Relaxed structures: Zn2SnSiN4

Biaxial strain was applied to Zn2SnSiN4 in the (001) plane. Positive strain is tensile. The atoms and the rest of the lattice relaxed, so that the only stress is the imposed one.

Zn2SnSiN4 (I-4), relaxed in LDA (CP2K):
{"group": "I-4", "cell": {"a": 4.537, "c": 8.857}, "sites": [["N", "8g", 0.2217, 0.2758, 0.1367], ["Si", "2c", 0, 0.5, 0.25], ["Sn", "2b", 0, 0, 0.5], ["Zn", "2a", 0, 0, 0], ["Zn", "2d", 0, 0.5, 0.75]]}

Zn2SnSiN4 (I-4), -2% biaxial strain in the (001) plane, relaxed in r2SCAN (our DFT code):
{"group": "I-4", "cell": {"a": 4.497, "c": 9.135}, "sites": [["N", "8g", 0.22, 0.2748, 0.1374], ["Si", "2c", 0, 0.5, 0.25], ["Sn", "2b", 0, 0, 0.5], ["Zn", "2a", 0, 0, 0], ["Zn", "2d", 0, 0.5, 0.75]]}

Zn2SnSiN4 (I-4), -2% biaxial strain in the (001) plane, relaxed in PBEsol (our DFT code):
{"group": "I-4", "cell": {"a": 4.485, "c": 9.146}, "sites": [["N", "8g", 0.2202, 0.2723, 0.1374], ["Si", "2c", 0, 0.5, 0.25], ["Sn", "2b", 0, 0, 0.5], ["Zn", "2a", 0, 0, 0], ["Zn", "2d", 0, 0.5, 0.75]]}

Zn2SnSiN4 (I-4), -2% biaxial strain in the (001) plane, relaxed in r2SCAN+D3(BJ) (our DFT code):
{"group": "I-4", "cell": {"a": 4.481, "c": 9.11}, "sites": [["N", "8g", 0.22, 0.2743, 0.1374], ["Si", "2c", 0, 0.5, 0.25], ["Sn", "2b", 0, 0, 0.5], ["Zn", "2a", 0, 0, 0], ["Zn", "2d", 0, 0.5, 0.75]]}

Zn2SnSiN4 (I-4), -2% biaxial strain in the (001) plane, relaxed in LDA (CP2K):
{"group": "I-4", "cell": {"a": 4.446, "c": 9.051}, "sites": [["N", "8g", 0.2219, 0.2745, 0.1367], ["Si", "2c", 0, 0.5, 0.25], ["Sn", "2b", 0, 0, 0.5], ["Zn", "2a", 0, 0, 0], ["Zn", "2d", 0, 0.5, 0.75]]}

Zn2SnSiN4 (I-4), -1% biaxial strain in the (001) plane, relaxed in r2SCAN (our DFT code):
{"group": "I-4", "cell": {"a": 4.543, "c": 9.036}, "sites": [["N", "8g", 0.2199, 0.2755, 0.1374], ["Si", "2c", 0, 0.5, 0.25], ["Sn", "2b", 0, 0, 0.5], ["Zn", "2a", 0, 0, 0], ["Zn", "2d", 0, 0.5, 0.75]]}

Zn2SnSiN4 (I-4), -1% biaxial strain in the (001) plane, relaxed in PBEsol (our DFT code):
{"group": "I-4", "cell": {"a": 4.531, "c": 9.046}, "sites": [["N", "8g", 0.2201, 0.273, 0.1374], ["Si", "2c", 0, 0.5, 0.25], ["Sn", "2b", 0, 0, 0.5], ["Zn", "2a", 0, 0, 0], ["Zn", "2d", 0, 0.5, 0.75]]}

Zn2SnSiN4 (I-4), -1% biaxial strain in the (001) plane, relaxed in r2SCAN+D3(BJ) (our DFT code):
{"group": "I-4", "cell": {"a": 4.526, "c": 9.01}, "sites": [["N", "8g", 0.2199, 0.2749, 0.1375], ["Si", "2c", 0, 0.5, 0.25], ["Sn", "2b", 0, 0, 0.5], ["Zn", "2a", 0, 0, 0], ["Zn", "2d", 0, 0.5, 0.75]]}

Zn2SnSiN4 (I-4), -1% biaxial strain in the (001) plane, relaxed in LDA (CP2K):
{"group": "I-4", "cell": {"a": 4.491, "c": 8.955}, "sites": [["N", "8g", 0.2218, 0.2752, 0.1367], ["Si", "2c", 0, 0.5, 0.25], ["Sn", "2b", 0, 0, 0.5], ["Zn", "2a", 0, 0, 0], ["Zn", "2d", 0, 0.5, 0.75]]}

Zn2SnSiN4 (I-4), +1% biaxial strain in the (001) plane, relaxed in r2SCAN (our DFT code):
{"group": "I-4", "cell": {"a": 4.635, "c": 8.832}, "sites": [["N", "8g", 0.2196, 0.2769, 0.1374], ["Si", "2c", 0, 0.5, 0.25], ["Sn", "2b", 0, 0, 0.5], ["Zn", "2a", 0, 0, 0], ["Zn", "2d", 0, 0.5, 0.75]]}

Zn2SnSiN4 (I-4), +1% biaxial strain in the (001) plane, relaxed in PBEsol (our DFT code):
{"group": "I-4", "cell": {"a": 4.622, "c": 8.839}, "sites": [["N", "8g", 0.2198, 0.2743, 0.1374], ["Si", "2c", 0, 0.5, 0.25], ["Sn", "2b", 0, 0, 0.5], ["Zn", "2a", 0, 0, 0], ["Zn", "2d", 0, 0.5, 0.75]]}

Zn2SnSiN4 (I-4), +1% biaxial strain in the (001) plane, relaxed in r2SCAN+D3(BJ) (our DFT code):
{"group": "I-4", "cell": {"a": 4.618, "c": 8.803}, "sites": [["N", "8g", 0.2196, 0.2763, 0.1375], ["Si", "2c", 0, 0.5, 0.25], ["Sn", "2b", 0, 0, 0.5], ["Zn", "2a", 0, 0, 0], ["Zn", "2d", 0, 0.5, 0.75]]}

Zn2SnSiN4 (I-4), +1% biaxial strain in the (001) plane, relaxed in LDA (CP2K):
{"group": "I-4", "cell": {"a": 4.582, "c": 8.756}, "sites": [["N", "8g", 0.2216, 0.2765, 0.1368], ["Si", "2c", 0, 0.5, 0.25], ["Sn", "2b", 0, 0, 0.5], ["Zn", "2a", 0, 0, 0], ["Zn", "2d", 0, 0.5, 0.75]]}

Zn2SnSiN4 (I-4), +2% biaxial strain in the (001) plane, relaxed in r2SCAN (our DFT code):
{"group": "I-4", "cell": {"a": 4.681, "c": 8.727}, "sites": [["N", "8g", 0.2194, 0.2776, 0.1374], ["Si", "2c", 0, 0.5, 0.25], ["Sn", "2b", 0, 0, 0.5], ["Zn", "2a", 0, 0, 0], ["Zn", "2d", 0, 0.5, 0.75]]}

Zn2SnSiN4 (I-4), +2% biaxial strain in the (001) plane, relaxed in PBEsol (our DFT code):
{"group": "I-4", "cell": {"a": 4.668, "c": 8.732}, "sites": [["N", "8g", 0.2197, 0.275, 0.1374], ["Si", "2c", 0, 0.5, 0.25], ["Sn", "2b", 0, 0, 0.5], ["Zn", "2a", 0, 0, 0], ["Zn", "2d", 0, 0.5, 0.75]]}

Zn2SnSiN4 (I-4), +2% biaxial strain in the (001) plane, relaxed in r2SCAN+D3(BJ) (our DFT code):
{"group": "I-4", "cell": {"a": 4.664, "c": 8.696}, "sites": [["N", "8g", 0.2195, 0.277, 0.1375], ["Si", "2c", 0, 0.5, 0.25], ["Sn", "2b", 0, 0, 0.5], ["Zn", "2a", 0, 0, 0], ["Zn", "2d", 0, 0.5, 0.75]]}

Zn2SnSiN4 (I-4), +2% biaxial strain in the (001) plane, relaxed in LDA (CP2K):
{"group": "I-4", "cell": {"a": 4.627, "c": 8.654}, "sites": [["N", "8g", 0.2215, 0.2771, 0.1368], ["Si", "2c", 0, 0.5, 0.25], ["Sn", "2b", 0, 0, 0.5], ["Zn", "2a", 0, 0, 0], ["Zn", "2d", 0, 0.5, 0.75]]}

Zn2SnSiN4 (I-4), +2% biaxial strain in the (001) plane, other dimensions held, relaxed in r2SCAN (our DFT code):
{"group": "I-4", "cell": {"a": 4.681, "c": 8.936}, "sites": [["N", "8g", 0.2195, 0.2787, 0.1373], ["Si", "2c", 0, 0.5, 0.25], ["Sn", "2b", 0, 0, 0.5], ["Zn", "2a", 0, 0, 0], ["Zn", "2d", 0, 0.5, 0.75]]}

Zn2SnSiN4 (I-4), +2% biaxial strain in the (001) plane, other dimensions held, relaxed in PBEsol (our DFT code):
{"group": "I-4", "cell": {"a": 4.668, "c": 8.944}, "sites": [["N", "8g", 0.2197, 0.2761, 0.1373], ["Si", "2c", 0, 0.5, 0.25], ["Sn", "2b", 0, 0, 0.5], ["Zn", "2a", 0, 0, 0], ["Zn", "2d", 0, 0.5, 0.75]]}

Zn2SnSiN4 (I-4), +2% biaxial strain in the (001) plane, other dimensions held, relaxed in r2SCAN+D3(BJ) (our DFT code):
{"group": "I-4", "cell": {"a": 4.664, "c": 8.908}, "sites": [["N", "8g", 0.2196, 0.2781, 0.1374], ["Si", "2c", 0, 0.5, 0.25], ["Sn", "2b", 0, 0, 0.5], ["Zn", "2a", 0, 0, 0], ["Zn", "2d", 0, 0.5, 0.75]]}

Zn2SnSiN4 (I-4), +2% biaxial strain in the (001) plane, other dimensions held, relaxed in LDA (CP2K):
{"group": "I-4", "cell": {"a": 4.627, "c": 8.857}, "sites": [["N", "8g", 0.2215, 0.2779, 0.1367], ["Si", "2c", 0, 0.5, 0.25], ["Sn", "2b", 0, 0, 0.5], ["Zn", "2a", 0, 0, 0], ["Zn", "2d", 0, 0.5, 0.75]]}
